Relaxed structures from a DFT study of vanadium (V, which isn't a vacancy) on Be's site in BeO (P63mc)

They can include metastable forms and reference structures, such as a clean host or a free molecule. Learned potentials proposed many of the starting structures, and made any amorphous part.

A periodic cell (Be51O52V, charge -5, atomic moments summing to 3.1 μB), relaxed in r2SCAN:
104
Lattice="6.7271 6.991 0 -2.6908 9.3213 0 4.0363 2.3303 8.741" pbc="T T T"
Be 5.412 10.817 0.045
Be 1.357 13.218 0.007
Be -0.454 11.054 0.093
Be 1.297 3.453 0.156
O 0.013 6.195 1.646
O 1.347 8.527 1.649
O 2.695 10.861 1.634
O 4.056 3.873 1.672
O 2.73 6.249 1.668
O 5.362 6.195 1.662
O -1.34 8.505 1.653
O 4.026 8.549 1.678
O 0.019 10.838 1.705
O 5.339 10.93 1.708
O 4.026 13.226 1.652
O 1.422 3.971 1.75
O 6.693 8.431 2.009
Be 6.769 10.041 1.969
Be 0.001 7.744 2.147
Be 2.679 3.083 2.18
Be 4.036 5.423 2.197
Be 1.373 5.469 2.176
Be 5.345 7.738 2.248
Be 2.697 7.779 2.187
Be -1.345 10.064 2.211
Be 1.349 10.082 2.154
Be 4.05 10.098 2.193
Be 2.713 12.406 2.164
Be 5.388 12.444 2.181
Be 4.029 14.767 2.179
O 2.648 3.055 3.779
O 4.038 5.397 3.843
O 1.356 5.461 3.844
O -0.004 7.745 3.817
O 2.685 7.758 3.843
O 1.352 10.065 3.805
O 4.051 10.072 3.827
O 2.742 12.382 3.768
O 5.387 12.439 3.84
O 4.028 14.752 3.824
O 5.326 7.731 3.891
O 8.096 7.709 3.87
O 6.719 10.118 3.862
Be 4.034 3.769 4.302
Be 1.33 3.877 4.335
Be 6.73 8.554 4.328
Be 2.713 6.189 4.418
Be 5.369 6.201 4.418
Be 1.339 8.526 4.373
Be 4.026 8.53 4.415
Be 0.006 10.834 4.367
Be 2.695 10.837 4.412
Be 5.391 10.861 4.37
Be 4.023 13.192 4.389
Be 6.73 13.196 4.385
Be 5.377 15.509 4.391
O 4.003 3.453 5.752
O 2.699 10.626 5.944
O 2.697 6.222 6.013
O 5.455 6.297 5.997
O 1.303 8.488 5.99
O 4.049 8.504 6.027
O 6.774 8.578 5.98
O 5.365 10.866 6.015
O 8.067 10.896 5.965
O 4.036 13.244 5.987
O 6.717 13.196 6.005
O 5.38 15.508 6.014
O 6.692 17.75 5.973
Be 2.689 3.049 6.483
Be 1.356 10.078 6.52
Be 8.118 12.43 6.549
Be 8.066 7.739 6.552
Be 2.68 7.755 6.595
Be 5.432 7.818 6.602
Be 4.007 10.071 6.572
Be 6.745 10.125 6.561
Be 5.324 12.424 6.598
Be 6.71 14.735 6.558
Be 3.993 14.756 6.61
Be 2.492 12.975 6.753
Be 4.211 5.569 6.886
O 9.151 9.907 8.037
O 5.545 8.088 8.126
O 2.912 12.172 8.069
O 6.848 5.505 8.205
O 4.11 6.386 8.178
O 8.086 7.734 8.211
O 2.548 7.941 8.182
O 4.056 10.041 8.214
O 6.76 10.201 8.209
O 5.46 12.395 8.175
O 8.047 12.502 8.17
O 6.713 14.77 8.208
O 8.029 17.101 8.185
V 4.006 4.018 8.693
Be 4.088 8.42 8.653
Be 9.404 8.545 8.707
Be 6.797 8.639 8.718
Be 2.718 10.809 8.679
Be 5.375 10.894 8.691
Be 8.154 10.941 8.708
Be 6.693 13.197 8.699
Be 8.022 15.585 8.725

A periodic cell (Be51O52V, charge -4, atomic moments summing to 2.4 μB), relaxed in r2SCAN:
104
Lattice="6.7271 6.991 0 -2.6908 9.3213 0 4.0363 2.3303 8.741" pbc="T T T"
Be 5.437 6.266 0.004
V 0.041 1.517 0.134
Be 1.301 3.385 0.146
Be -1.526 8.831 0.071
Be -0.456 10.956 0.118
O 1.38 3.917 1.746
O 4.044 3.874 1.658
O 0.026 6.192 1.663
O 2.704 6.221 1.66
O 5.354 6.19 1.694
O 1.357 8.523 1.666
O 4.013 8.537 1.663
O 2.735 10.864 1.655
O 5.393 10.904 1.66
O 4.029 13.201 1.655
O -1.303 8.405 1.798
Be -1.412 10.092 1.786
O 0.122 10.867 1.77
O 6.623 8.564 2.131
Be 2.696 3.066 2.205
Be 1.363 5.438 2.166
Be 4.029 5.42 2.175
Be 0.021 7.738 2.207
Be 2.688 7.767 2.172
Be 1.375 10.071 2.181
Be 4.077 10.088 2.168
Be 6.746 10.1 2.22
Be 2.694 12.416 2.16
Be 5.399 12.44 2.165
Be 4.048 14.767 2.2
Be 5.339 7.745 2.261
O 4.021 5.426 3.833
O 1.351 5.462 3.839
O 2.689 7.77 3.837
O 1.372 10.061 3.833
O 4.065 10.086 3.82
O 2.694 12.419 3.814
O 5.395 12.441 3.815
O 4.022 14.765 3.838
O 2.692 3.106 3.859
O 0.03 7.749 3.875
O 5.311 7.73 3.928
O 6.726 10.166 3.917
O 8.092 7.749 3.978
Be 6.748 8.536 4.312
Be -0.011 10.839 4.348
Be 2.7 10.834 4.321
Be 4.063 13.228 4.325
Be 1.342 3.906 4.372
Be 4.021 3.882 4.354
Be 2.683 6.225 4.359
Be 5.379 6.206 4.392
Be 1.351 8.535 4.385
Be 4.029 8.54 4.413
Be 5.386 10.89 4.396
Be 6.734 13.209 4.386
Be 5.394 15.559 4.366
O 2.687 10.814 5.905
O 4.095 13.244 5.905
O 4.026 3.904 5.97
O 2.668 6.244 5.972
O 5.413 6.221 5.997
O 1.344 8.537 6.023
O 4.02 8.55 6.039
O 6.732 8.566 6.035
O 5.356 10.887 6.026
O 8.054 10.912 5.991
O 6.732 13.209 6.019
O 5.405 15.529 6.029
O 6.755 17.854 5.99
Be 2.748 12.41 6.342
Be 2.656 3.09 6.504
Be 4.045 5.497 6.517
Be 1.356 10.107 6.547
Be 2.691 7.78 6.584
Be 5.398 7.779 6.617
Be 8.081 7.775 6.558
Be 4.011 10.12 6.616
Be 6.713 10.107 6.576
Be 5.362 12.438 6.611
Be 8.074 12.442 6.555
Be 4.056 14.758 6.561
Be 6.726 14.758 6.57
O 2.963 12.275 7.781
O 3.998 5.756 8.025
O 9.147 9.966 8.03
O 6.799 5.458 8.151
O 8.072 7.739 8.212
O 2.663 7.823 8.215
O 5.404 7.889 8.188
O 4.049 10.088 8.22
O 6.705 10.12 8.213
O 5.493 12.389 8.187
O 8.087 12.457 8.185
O 6.744 14.758 8.212
O 8.056 17.07 8.169
Be 6.72 8.546 8.71
Be 4.074 8.572 8.722
Be 5.348 10.895 8.719
Be 8.08 10.881 8.717
Be 6.716 13.19 8.727
Be 9.438 13.22 8.725
Be 5.368 15.528 8.723
Be 8.079 15.567 8.734

A periodic cell (Be51O52V, charge -4, atomic moments summing to 3.8 μB), relaxed in r2SCAN:
104
Lattice="6.7271 6.991 0 -2.6908 9.3213 0 4.0363 2.3303 8.741" pbc="T T T"
V -0.019 1.532 0.033
Be 5.401 10.84 0.004
Be -0.426 11.013 0.14
Be 1.269 3.422 0.167
O 4.043 3.874 1.659
O 1.396 3.955 1.749
O 0.004 6.221 1.658
O 2.703 6.234 1.659
O 5.352 6.172 1.682
O -1.322 8.514 1.665
O 1.338 8.538 1.657
O 3.982 8.557 1.684
O 0.111 10.875 1.745
O 2.725 10.878 1.656
O 5.37 10.929 1.683
O 4.034 13.222 1.655
Be -1.386 10.186 1.91
Be 6.751 10.08 2.115
Be 2.7 3.097 2.217
Be 4.023 5.425 2.179
Be 1.356 5.47 2.173
Be -0.002 7.775 2.183
Be 2.676 7.776 2.181
Be 5.361 7.767 2.159
Be 1.383 10.083 2.181
Be 4.064 10.102 2.187
Be 2.698 12.428 2.167
Be 5.391 12.45 2.184
Be 4.043 14.789 2.179
O 6.7 8.531 2.385
O 4.016 5.418 3.832
O 1.348 5.476 3.833
O 0.009 7.758 3.845
O 2.666 7.776 3.838
O 1.388 10.077 3.834
O 4.058 10.096 3.839
O 2.704 12.424 3.817
O 5.378 12.458 3.834
O 4.038 14.775 3.823
O 2.692 3.102 3.859
O 5.253 7.704 3.921
O 6.721 10.224 3.922
O 8.163 7.714 3.974
Be 6.745 8.536 4.052
Be 2.71 10.851 4.347
Be 1.329 3.917 4.372
Be 4.032 3.875 4.351
Be 2.678 6.229 4.353
Be 5.373 6.215 4.385
Be 1.341 8.54 4.375
Be 4.021 8.533 4.409
Be 0.012 10.84 4.37
Be 5.391 10.896 4.404
Be 4.051 13.233 4.351
Be 6.728 13.214 4.375
Be 5.397 15.55 4.394
O 4.047 3.888 5.962
O 2.667 6.239 5.962
O 5.422 6.209 5.99
O 1.339 8.532 6.017
O 4.013 8.546 6.042
O 6.743 8.559 6.041
O 2.689 10.829 5.95
O 5.354 10.883 6.04
O 8.066 10.917 5.987
O 4.067 13.225 5.954
O 6.726 13.214 6.009
O 5.395 15.512 6.041
O 6.762 17.848 5.993
Be 2.659 3.09 6.5
Be 4.049 5.496 6.505
Be 8.063 7.779 6.544
Be 1.346 10.094 6.539
Be 2.743 12.4 6.472
Be 8.074 12.44 6.546
Be 2.693 7.764 6.588
Be 5.42 7.782 6.595
Be 4.028 10.095 6.593
Be 6.729 10.085 6.563
Be 5.373 12.43 6.616
Be 4.044 14.754 6.572
Be 6.723 14.753 6.571
O 4.009 5.793 7.999
O 9.106 9.922 8.006
O 2.997 12.213 7.953
O 6.779 5.442 8.173
O 8.066 7.714 8.212
O 2.654 7.816 8.219
O 5.408 7.882 8.184
O 4.037 10.054 8.22
O 6.699 10.119 8.218
O 5.504 12.386 8.188
O 8.076 12.464 8.173
O 6.735 14.756 8.213
O 8.062 17.055 8.168
Be 4.074 8.523 8.716
Be 6.72 8.549 8.703
Be 9.439 8.575 8.736
Be 2.662 10.901 8.723
Be 5.374 10.894 8.712
Be 8.107 10.895 8.734
Be 6.722 13.188 8.724
Be 5.362 15.522 8.728
Be 8.069 15.542 8.735

A periodic cell (Be111O112V, charge +3), relaxed in r2SCAN:
224
Lattice="-1.3454 11.6517 -4.3705 -9.4179 6.991 4.3705 9.4179 -2.3303 8.741" pbc="T T T"
O -1.345 8.546 -2.718
O -2.698 10.867 -2.719
O 0.007 10.866 -2.719
O -4.047 13.203 -2.718
Be -1.346 10.072 -2.152
Be -2.833 12.346 -2.111
O 0 3.212 -0.554
O -1.355 5.459 -0.531
O -2.693 7.777 -0.533
O 0.001 7.773 -0.532
O -4.035 10.1 -0.531
O -1.346 10.099 -0.531
O 1.344 10.098 -0.532
O -5.379 12.428 -0.531
O -2.695 12.426 -0.54
O -6.72 14.752 -0.534
V -0.001 1.552 -0.101
Be -2.713 6.247 0.006
Be 0 6.241 0.012
Be -4.034 8.546 0.004
Be -1.344 8.542 0.011
Be 1.348 8.545 0.01
Be -5.376 10.877 0.005
Be -2.689 10.859 0.023
Be 0 10.857 0.023
Be 2.688 10.873 0.007
Be -6.725 13.205 0.004
Be -4.049 13.213 0.023
Be -1.345 13.203 0.013
Be -8.055 15.499 0.004
Be -5.384 15.537 0.009
Be -9.383 17.687 0.048
Be -1.483 4.004 0.051
O -0.001 1.554 1.625
O -6.715 8.55 1.646
O -8.062 10.883 1.646
O -1.347 13.204 1.642
O -4.035 3.884 1.655
O -1.349 3.894 1.655
O 1.349 3.894 1.655
O -5.382 6.215 1.656
O -2.693 6.221 1.654
O 0 6.218 1.657
O 2.693 6.22 1.656
O -4.033 8.548 1.653
O -1.344 8.548 1.654
O 1.345 8.547 1.655
O 4.038 8.547 1.656
O -5.38 10.876 1.656
O -2.692 10.876 1.653
O -0.002 10.876 1.653
O 2.686 10.876 1.653
O -9.417 13.204 1.655
O -6.722 13.206 1.653
O -4.036 13.204 1.654
O -8.068 15.529 1.652
O -5.379 15.534 1.653
Be -2.713 3.12 2.219
Be 2.714 3.119 2.22
Be -4.035 5.443 2.193
Be 4.038 5.44 2.192
Be -1.354 5.486 2.209
Be 1.355 5.485 2.21
Be -5.353 7.762 2.178
Be -2.685 7.778 2.191
Be 0 7.782 2.195
Be 2.686 7.775 2.192
Be -6.708 10.11 2.169
Be -4.029 10.1 2.19
Be -1.345 10.099 2.193
Be 1.338 10.098 2.19
Be 4.008 10.091 2.177
Be -5.378 12.432 2.189
Be -2.691 12.427 2.191
Be -0.002 12.426 2.19
Be -8.064 12.456 2.177
Be -9.414 14.756 2.192
Be -6.717 14.757 2.189
Be -4.039 14.756 2.188
Be -8.037 17.056 2.206
Be 1.488 0.693 2.26
Be 0 3.272 2.262
O 1.348 0.773 3.831
O 4.035 0.776 3.841
O -2.689 3.107 3.842
O 0 3.11 3.834
O 2.688 3.104 3.843
O 5.38 3.105 3.839
O -6.714 5.418 3.839
O -4.032 5.436 3.841
O -1.345 5.436 3.845
O 1.344 5.436 3.846
O 4.029 5.429 3.84
O -7.982 7.716 3.815
O 5.368 7.748 3.838
O -5.359 7.767 3.839
O -2.682 7.767 3.841
O 0.002 7.766 3.844
O 2.688 7.766 3.842
O -6.726 10.1 3.848
O -4.032 10.099 3.841
O -1.347 10.098 3.839
O 1.335 10.097 3.838
O 4.012 10.097 3.838
O -8.062 12.45 3.84
O -5.379 12.432 3.841
O -2.69 12.429 3.837
O -0.003 12.428 3.836
O -6.722 14.767 3.839
O -4.037 14.757 3.837
Be -2.692 15.509 4.34
Be 2.703 1.559 4.393
Be 5.378 1.559 4.374
Be -1.359 3.893 4.394
Be 1.359 3.892 4.394
Be 4.04 3.881 4.379
Be -5.359 6.202 4.38
Be -2.689 6.219 4.379
Be 0 6.221 4.382
Be 2.691 6.214 4.378
Be 5.365 6.178 4.374
Be 6.692 8.366 4.418
Be -1.338 8.548 4.374
Be 1.34 8.545 4.374
Be 4.013 8.532 4.378
Be -6.555 8.604 4.42
Be -3.995 8.55 4.375
Be -5.337 10.9 4.38
Be -2.681 10.877 4.374
Be -0.008 10.874 4.372
Be 2.648 10.877 4.374
Be 5.209 10.934 4.419
Be -7.935 10.995 4.422
Be -6.703 13.239 4.378
Be -4.029 13.205 4.371
Be -1.345 13.193 4.37
Be 1.335 13.201 4.37
Be -5.381 15.539 4.37
O 6.714 -0.771 6.016
O 2.689 1.551 6.024
O 5.38 1.553 6.028
O -1.345 3.884 6.029
O 1.346 3.883 6.029
O 4.035 3.881 6.025
O 6.724 3.886 6.023
O -5.379 6.212 6.026
O -2.688 6.212 6.029
O 0.001 6.213 6.038
O 2.689 6.211 6.029
O 5.378 6.208 6.022
O -6.717 8.541 6.024
O -4.03 8.545 6.023
O -1.342 8.546 6.028
O 1.343 8.544 6.029
O 4.035 8.543 6.025
O -5.384 10.873 6.025
O -2.692 10.875 6.023
O -0.002 10.876 6.022
O 2.685 10.874 6.022
O -4.038 13.201 6.023
O -1.346 13.204 6.027
O 1.346 13.201 6.022
O -2.692 15.522 6.015
Be 6.707 0.788 6.539
Be 8.065 3.135 6.547
Be -0.001 7.773 6.548
Be -4.057 14.738 6.546
Be -1.346 14.735 6.537
Be 4.029 0.776 6.558
Be 0 3.101 6.552
Be 2.695 3.102 6.557
Be 5.377 3.111 6.556
Be -4.027 5.43 6.558
Be -1.347 5.436 6.552
Be 1.347 5.435 6.552
Be 4.032 5.428 6.557
Be 6.722 5.434 6.56
Be 5.347 7.735 6.575
Be -5.335 7.753 6.577
Be -2.682 7.769 6.551
Be 2.683 7.764 6.551
Be -4.026 10.1 6.563
Be -1.346 10.103 6.551
Be 1.334 10.099 6.553
Be 3.99 10.084 6.574
Be -2.693 12.421 6.555
Be 0 12.42 6.553
Be 2.685 12.425 6.56
O 7.977 -1.608 8.183
O 4.031 0.776 8.211
O 6.725 0.778 8.219
O 0 3.099 8.202
O 2.691 3.104 8.207
O 5.379 3.111 8.212
O -4.038 5.439 8.208
O -1.344 5.438 8.23
O 1.345 5.437 8.23
O 4.039 5.437 8.209
O -2.695 7.771 8.205
O 0.001 7.767 8.23
O 2.697 7.771 8.205
O -1.346 10.099 8.207
O 1.348 10.1 8.207
O -2.693 12.425 8.21
O 0.003 12.424 8.21
O -1.345 14.756 8.217
Be 5.336 1.579 8.75
Be 1.346 3.857 8.711
Be 4.031 3.886 8.74
Be -2.713 6.226 8.712
Be 0 6.215 8.668
Be 2.714 6.225 8.712
Be -1.365 8.56 8.71
Be 1.367 8.56 8.711
Be -2.695 10.869 8.74
Be 0.001 10.869 8.738
Be -1.345 13.153 8.748
O 1.347 3.87 10.386
O -1.356 8.553 10.387
O 0 6.214 10.47
Be -1.402 5.405 10.729
Be 1.4 5.405 10.73
Be 0 7.832 10.729
Be 2.71 3.086 10.917

A periodic cell (Be111O112V, charge +1, atomic moments summing to 1.9 μB), relaxed in r2SCAN:
224
Lattice="-1.3454 11.6517 -4.3705 -9.4179 6.991 4.3705 9.4179 -2.3303 8.741" pbc="T T T"
O -1.346 8.549 -2.724
O -2.696 10.872 -2.722
O 0.004 10.872 -2.723
O -4.041 13.204 -2.722
Be -1.346 10.094 -2.178
Be -2.722 12.411 -2.145
O 0 3.353 -0.598
O -1.366 5.49 -0.538
O -2.695 7.785 -0.537
O 0 7.785 -0.536
O -4.038 10.101 -0.534
O -1.346 10.106 -0.534
O 1.346 10.103 -0.535
O -5.379 12.425 -0.534
O -2.698 12.424 -0.52
O -6.714 14.747 -0.537
V 0.001 1.555 -0.171
Be -1.396 3.983 0.013
Be -2.705 6.246 0.002
Be 0.001 6.246 0
Be -4.036 8.552 -0.001
Be -1.346 8.555 0.002
Be 1.347 8.554 0.002
Be -5.378 10.876 0.002
Be -2.693 10.872 0.011
Be 0.001 10.871 0.012
Be -6.721 13.202 -0.002
Be -4.039 13.205 0.011
Be -1.345 13.204 0.01
Be -8.054 15.507 0
Be -9.36 17.773 0.012
O -4.032 3.882 1.648
O -1.345 3.891 1.649
O -4.026 8.547 1.649
O -6.703 8.55 1.634
O -8.055 10.893 1.634
O 2.68 10.877 1.649
O -9.418 13.211 1.65
O -6.72 13.212 1.648
O -5.379 15.536 1.65
O 0 1.555 1.747
O 1.345 3.89 1.65
O -5.377 6.212 1.651
O -2.69 6.219 1.653
O 0.001 6.218 1.651
O 2.691 6.217 1.654
O -1.343 8.546 1.652
O 1.344 8.545 1.652
O 4.033 8.544 1.652
O -5.378 10.877 1.654
O -2.689 10.875 1.656
O -0.004 10.874 1.656
O -4.035 13.206 1.655
O -1.346 13.205 1.654
O -8.069 15.534 1.651
Be 1.376 0.759 2.225
Be -2.694 3.11 2.194
Be 0 3.143 2.228
Be 2.694 3.108 2.195
Be -4.029 5.436 2.187
Be 4.031 5.431 2.187
Be -1.345 5.453 2.194
Be 1.346 5.452 2.195
Be -5.352 7.765 2.179
Be -2.683 7.772 2.189
Be 0 7.773 2.188
Be 2.684 7.768 2.189
Be -6.716 10.104 2.175
Be -4.03 10.1 2.187
Be -1.346 10.097 2.192
Be 1.336 10.097 2.188
Be 4.007 10.096 2.179
Be -5.378 12.432 2.187
Be -2.69 12.428 2.189
Be -0.002 12.427 2.19
Be -8.061 12.456 2.178
Be -9.417 14.766 2.185
Be -6.721 14.763 2.185
Be -4.038 14.759 2.187
Be -8.06 17.082 2.191
O 4.037 0.778 3.837
O -2.682 3.103 3.839
O 2.684 3.101 3.84
O 5.378 3.107 3.837
O -6.693 5.393 3.832
O -4.02 5.43 3.836
O -1.339 5.437 3.84
O 1.341 5.435 3.841
O 4.023 5.423 3.837
O -7.861 7.645 3.773
O 5.348 7.724 3.833
O -5.326 7.761 3.833
O -2.672 7.765 3.84
O 0 7.764 3.84
O 2.677 7.76 3.84
O 6.516 9.977 3.773
O -6.738 10.092 3.838
O -4.036 10.097 3.838
O -1.35 10.096 3.842
O 1.328 10.094 3.839
O 3.982 10.093 3.834
O -5.383 12.429 3.838
O -2.691 12.427 3.839
O -0.001 12.427 3.84
O -8.051 12.48 3.833
O -6.722 14.775 3.836
O -4.04 14.757 3.836
O 1.352 0.772 3.85
O 0 3.115 3.855
Be 4.034 -0.774 4.371
Be 2.694 1.552 4.382
Be 5.378 1.557 4.369
Be -4.027 3.879 4.371
Be -1.346 3.89 4.386
Be 1.348 3.888 4.386
Be 4.03 3.877 4.372
Be -5.355 6.2 4.369
Be -2.68 6.212 4.376
Be 0.001 6.215 4.38
Be 2.683 6.208 4.376
Be 5.362 6.185 4.372
Be -6.617 8.54 4.383
Be -4.001 8.544 4.373
Be -1.337 8.544 4.377
Be 1.336 8.541 4.375
Be 4.01 8.53 4.369
Be 6.669 8.453 4.383
Be -5.37 10.881 4.372
Be -2.69 10.875 4.372
Be -0.009 10.873 4.372
Be 2.656 10.874 4.372
Be 5.273 10.872 4.384
Be -8.021 10.972 4.384
Be -6.711 13.235 4.374
Be -4.035 13.201 4.368
Be -1.346 13.199 4.369
Be 1.344 13.201 4.367
Be -5.381 15.542 4.369
Be -2.694 15.519 4.357
O 6.704 -0.769 6.005
O 2.689 1.554 6.026
O 5.378 1.556 6.023
O -1.346 3.888 6.034
O 1.346 3.887 6.034
O 4.034 3.881 6.022
O 6.721 3.893 6.016
O -5.378 6.213 6.019
O -2.686 6.214 6.029
O 0.001 6.214 6.036
O 2.687 6.211 6.029
O 5.376 6.212 6.021
O -6.722 8.542 6.019
O -4.032 8.545 6.023
O -1.341 8.543 6.031
O 1.342 8.543 6.03
O 4.033 8.543 6.018
O -5.386 10.87 6.019
O -2.693 10.872 6.022
O -0.003 10.874 6.023
O 2.688 10.871 6.022
O -4.042 13.195 6.018
O -1.346 13.201 6.023
O 1.351 13.195 6.018
O -2.698 15.513 6.005
Be 6.717 0.785 6.545
Be 8.061 3.135 6.548
Be -4.055 14.736 6.548
Be -1.346 14.746 6.544
Be 4.031 0.778 6.556
Be 0 3.104 6.558
Be 2.692 3.106 6.558
Be 5.379 3.111 6.554
Be -4.033 5.435 6.554
Be -1.343 5.439 6.565
Be 1.344 5.438 6.565
Be 4.034 5.432 6.555
Be 6.722 5.444 6.554
Be -5.367 7.763 6.563
Be -2.688 7.769 6.556
Be 0 7.766 6.563
Be 2.688 7.766 6.554
Be 5.369 7.76 6.562
Be -4.035 10.097 6.557
Be -1.346 10.099 6.554
Be 1.341 10.099 6.555
Be 4.024 10.091 6.562
Be -2.694 12.422 6.553
Be 0.002 12.423 6.553
Be 2.695 12.422 6.555
O 4.037 0.776 8.207
O 6.739 0.772 8.208
O 0 3.103 8.206
O 2.695 3.105 8.207
O 5.383 3.11 8.207
O -4.038 5.44 8.203
O -1.339 5.441 8.234
O 1.34 5.441 8.235
O 4.039 5.436 8.204
O -2.694 7.771 8.204
O 0 7.761 8.234
O 2.695 7.769 8.203
O -1.347 10.103 8.204
O 1.345 10.101 8.205
O -2.694 12.428 8.205
O 0.001 12.429 8.206
O -1.346 14.771 8.207
Be 5.371 1.561 8.741
Be 1.348 3.868 8.728
Be 4.038 3.884 8.738
Be -2.705 6.222 8.728
Be 2.706 6.22 8.727
Be -1.358 8.556 8.726
Be 1.358 8.554 8.726
Be -2.695 10.876 8.736
Be -0.001 10.876 8.737
Be -1.346 13.192 8.739
Be 0 6.214 8.752
O 1.352 3.861 10.376
O -1.362 8.563 10.374
O 0 6.215 10.529
Be 2.708 3.084 10.918
Be -1.431 5.389 10.862
Be 1.431 5.389 10.862
Be 0 7.868 10.861
